Relaxed structures: Ru3FeGa2

In Ru3FeGa2, one Fe atom in 4 was replaced by Co, Ni or Os. All runs used one cell of 24 atoms, in which the atoms and the lattice relaxed.

Ru3FeGa2 (P4/mmm), spin-polarized, relaxed in PBEsol:
{"group": "P4/mmm", "cell": {"a": 2.959, "c": 8.919}, "sites": [["Fe", "1a", 0, 0, 0], ["Ga", "2g", 0, 0, 0.3329], ["Ru", "1d", 0.5, 0.5, 0.5], ["Ru", "2h", 0.5, 0.5, 0.1611]]}

Co substituting for Fe in Ru3FeGa2 (P4/mmm), 1 in 4, spin-polarized, relaxed in PBEsol (doubtful):
{"group": "I4/mmm", "cell": {"a": 5.898, "c": 17.896}, "sites": [["Co", "2a", 0, 0, 0], ["Fe", "2b", 0, 0, 0.5], ["Fe", "4c", 0, 0.5, 0], ["Ga", "4e", 0, 0, 0.1663], ["Ga", "4e", 0, 0, 0.3337], ["Ga", "8g", 0, 0.5, 0.1664], ["Ru", "8f", 0.25, 0.25, 0.25], ["Ru", "16m", 0.2493, 0.2493, 0.0803]]}

Co substituting for Fe in Ru3FeGa2 (P4/mmm), 1 in 4, spin-polarized, relaxed in r2SCAN (doubtful: the cells may be in different spin or electronic states, so their differences needn't come from the stated change):
{"group": "I4/mmm", "cell": {"a": 5.964, "c": 17.907}, "sites": [["Co", "2a", 0, 0, 0], ["Fe", "2b", 0, 0, 0.5], ["Fe", "4c", 0, 0.5, 0], ["Ga", "4e", 0, 0, 0.1669], ["Ga", "4e", 0, 0, 0.3339], ["Ga", "8g", 0, 0.5, 0.167], ["Ru", "8f", 0.25, 0.25, 0.25], ["Ru", "16m", 0.2494, 0.2494, 0.082]]}

Ni substituting for Fe in Ru3FeGa2 (P4/mmm), 1 in 4, spin-polarized, relaxed in PBEsol:
{"group": "I4/mmm", "cell": {"a": 5.91, "c": 17.843}, "sites": [["Fe", "2b", 0, 0, 0.5], ["Fe", "4c", 0, 0.5, 0], ["Ga", "4e", 0, 0, 0.1663], ["Ga", "4e", 0, 0, 0.3339], ["Ga", "8g", 0, 0.5, 0.1663], ["Ni", "2a", 0, 0, 0], ["Ru", "8f", 0.25, 0.25, 0.25], ["Ru", "16m", 0.2498, 0.2498, 0.0804]]}

Ni substituting for Fe in Ru3FeGa2 (P4/mmm), 1 in 4, spin-polarized, relaxed in r2SCAN (doubtful):
{"group": "I4/mmm", "cell": {"a": 5.948, "c": 17.921}, "sites": [["Fe", "2b", 0, 0, 0.5], ["Fe", "4c", 0, 0.5, 0], ["Ga", "4e", 0, 0, 0.167], ["Ga", "4e", 0, 0, 0.3338], ["Ga", "8g", 0, 0.5, 0.1664], ["Ni", "2a", 0, 0, 0], ["Ru", "8f", 0.25, 0.25, 0.25], ["Ru", "16m", 0.2485, 0.2485, 0.0815]]}

Os substituting for Fe in Ru3FeGa2 (P4/mmm), 1 in 4, spin-polarized, relaxed in PBEsol:
{"group": "I4/mmm", "cell": {"a": 5.901, "c": 18.136}, "sites": [["Fe", "2b", 0, 0, 0.5], ["Fe", "4c", 0, 0.5, 0], ["Ga", "4e", 0, 0, 0.1663], ["Ga", "4e", 0, 0, 0.3305], ["Ga", "8g", 0, 0.5, 0.1674], ["Os", "2a", 0, 0, 0], ["Ru", "8f", 0.25, 0.25, 0.25], ["Ru", "16m", 0.2454, 0.2454, 0.4171]]}

Os substituting for Fe in Ru3FeGa2 (P4/mmm), 1 in 4, spin-polarized, relaxed in r2SCAN:
{"group": "I4/mmm", "cell": {"a": 5.963, "c": 18.106}, "sites": [["Fe", "2b", 0, 0, 0.5], ["Fe", "4c", 0, 0.5, 0], ["Ga", "4e", 0, 0, 0.1669], ["Ga", "4e", 0, 0, 0.3307], ["Ga", "8g", 0, 0.5, 0.1675], ["Os", "2a", 0, 0, 0], ["Ru", "8f", 0.25, 0.25, 0.25], ["Ru", "16m", 0.2472, 0.2472, 0.4163]]}
